Computed properties of LaAgMgCd4 (P4/mmm)

This crystal was derived from LaAgIn5 (P4/mmm) by replacing 20% of the In by Mg in an ordered pattern, then replacing In by Cd.

Method
Structure relaxed by r2SCAN in our DFT code. Relaxed separately: the hybrid HSE06 (our DFT code), PBEsol (our DFT code) and the machine-learned potential PET-OMAD-S.

Computing times, on virtual CPUs of a shared AMD EPYC server
Method | k-points | One run
r2SCAN (our DFT code) | 7×7×5 | 41 s on 1 CPU
r2SCAN (VASP) | 7×7×5 | not given
PBEsol (our DFT code) | 7×7×5 | 31 s on 1 CPU
r2SCAN+rVV10 (VASP) | 7×7×5 | not given
HSE06 (our DFT code) | 6×6×4 | 45 s on 4 CPUs
HSE12s (our DFT code) | 6×6×4 | 41 s on 4 CPUs
PET-OMAD-S | n/a | under 1 s on 1 CPU
One run is the wall time to compute the 7-atom cell from scratch, at fixed geometry with those k-points, plus any analysis of its bands, orbitals and charges, which differs between methods.

HSE06 tends to make a metal's bands too wide and its moments too large, so a GGA is often nearer to measurement. The density of states is a broadened average over interpolated bands, and can be 20% or more from the value at the Fermi level itself.

Structure
The crystal is tetragonal (P4/mmm). Its primitive cell in POSCAR format:
LaAgMgCd4
1.0
4.9109 0 0
0 4.9109 0
0 0 7.2885
Ag Mg Cd La
1 1 4 1
Direct
0 0 0.5
0.5 0.5 0
0 0.5 0.296
0 0.5 0.704
0.5 0 0.296
0.5 0 0.704
0 0 0

Properties
Property | Method and value
Formation energy (eV/atom) | r2SCAN gives −0.159, HSE06 gives −0.176, PBEsol gives −0.140, PET-OMAD-S gives −0.128
Volume per atom (Å³) | r2SCAN gives 25.11, HSE06 gives 25.57, PBEsol gives 24.22, PET-OMAD-S gives 24.35
Bulk modulus (GPa) | HSE06 gives 47, PBEsol gives 55, PET-OMAD-S gives 52
Density of states at E_F (states/eV per atom) | r2SCAN gives 0.67, HSE06 gives 0.63, PBEsol gives 0.71
Shear modulus (GPa) | PET-OMAD-S gives 21
Debye temperature from elasticity (K) | PET-OMAD-S gives 199

It has no band gap in r2SCAN, and the states at the Fermi level are mainly La d and Cd p. It has none in HSE06 or HSE12s either.

Stability
At 0 K, r2SCAN finds no imaginary vibration at the zone centre, though local-orbital WC in the program SIESTA finds it unstable against strain.